Relaxed structures: V4SnC2Se

In V4SnC2Se, every C atom was replaced by B, N or O. Each began in the structure of V4SnC2Se, and the atoms and the lattice relaxed within its symmetry.

V4SnC2Se (P-6m2), relaxed in LDA+U (VASP):
{"group": "P-6m2", "cell": {"a": 3.124, "c": 11.861}, "sites": [["C", "2h", "1/3", "2/3", 0.2647], ["Se", "1b", 0, 0, 0.5], ["Sn", "1e", "2/3", "1/3", 0], ["V", "2g", 0, 0, 0.1845], ["V", "2i", "2/3", "1/3", 0.3493]]}

V4SnB2Se (P-6m2), relaxed in PBEsol (our DFT code):
{"group": "P-6m2", "cell": {"a": 3.155, "c": 11.983}, "sites": [["B", "2h", "1/3", "2/3", 0.2663], ["Se", "1b", 0, 0, 0.5], ["Sn", "1e", "2/3", "1/3", 0], ["V", "2g", 0, 0, 0.1795], ["V", "2i", "2/3", "1/3", 0.3583]]}

V4SnB2Se (P-6m2), relaxed in LDA+U (VASP):
{"group": "P-6m2", "cell": {"a": 3.159, "c": 11.927}, "sites": [["B", "2h", "1/3", "2/3", 0.2645], ["Se", "1b", 0, 0, 0.5], ["Sn", "1e", "2/3", "1/3", 0], ["V", "2g", 0, 0, 0.177], ["V", "2i", "2/3", "1/3", 0.3582]]}

V4SnN2Se (P-6m2), spin-polarized, relaxed in PBEsol (our DFT code):
{"group": "P-6m2", "cell": {"a": 3.127, "c": 11.76}, "sites": [["N", "2h", "1/3", "2/3", 0.2656], ["Se", "1b", 0, 0, 0.5], ["Sn", "1e", "2/3", "1/3", 0], ["V", "2g", 0, 0, 0.1896], ["V", "2i", "2/3", "1/3", 0.3427]]}

V4SnN2Se (P-6m2), spin-polarized, relaxed in LDA+U (VASP) (doubtful):
{"group": "P-6m2", "cell": {"a": 3.14, "c": 11.766}, "sites": [["N", "2h", "1/3", "2/3", 0.2647], ["Se", "1b", 0, 0, 0.5], ["Sn", "1e", "2/3", "1/3", 0], ["V", "2g", 0, 0, 0.1883], ["V", "2i", "2/3", "1/3", 0.344]]}

V4SnO2Se (P-6m2), relaxed in PBEsol (our DFT code):
{"group": "P-6m2", "cell": {"a": 3.199, "c": 11.498}, "sites": [["O", "2h", "1/3", "2/3", 0.268], ["Se", "1b", 0, 0, 0.5], ["Sn", "1e", "2/3", "1/3", 0], ["V", "2g", 0, 0, 0.1922], ["V", "2i", "2/3", "1/3", 0.3397]]}

V4SnO2Se (P-6m2), relaxed in LDA+U (VASP):
{"group": "P-6m2", "cell": {"a": 3.224, "c": 11.382}, "sites": [["O", "2h", "1/3", "2/3", 0.2696], ["Se", "1b", 0, 0, 0.5], ["Sn", "1e", "2/3", "1/3", 0], ["V", "2g", 0, 0, 0.1913], ["V", "2i", "2/3", "1/3", 0.34]]}

V4SnB2Se (P-6m2), held on the lattice of V4SnC2Se, relaxed in r2SCAN (our DFT code):
{"group": "P-6m2", "cell": {"a": 3.149, "c": 11.968}, "sites": [["B", "2h", "1/3", "2/3", 0.2655], ["Se", "1b", 0, 0, 0.5], ["Sn", "1e", "2/3", "1/3", 0], ["V", "2g", 0, 0, 0.1787], ["V", "2i", "2/3", "1/3", 0.3577]]}

V4SnB2Se (P-6m2), held on the lattice of V4SnC2Se, relaxed in PBEsol (our DFT code):
{"group": "P-6m2", "cell": {"a": 3.099, "c": 11.998}, "sites": [["B", "2h", "1/3", "2/3", 0.2658], ["Se", "1b", 0, 0, 0.5], ["Sn", "1e", "2/3", "1/3", 0], ["V", "2g", 0, 0, 0.1779], ["V", "2i", "2/3", "1/3", 0.3587]]}

V4SnB2Se (P-6m2), held on the lattice of V4SnC2Se, relaxed in LDA+U (VASP):
{"group": "P-6m2", "cell": {"a": 3.124, "c": 11.859}, "sites": [["B", "2h", "1/3", "2/3", 0.2642], ["Se", "1b", 0, 0, 0.5], ["Sn", "1e", "2/3", "1/3", 0], ["V", "2g", 0, 0, 0.176], ["V", "2i", "2/3", "1/3", 0.3585]]}
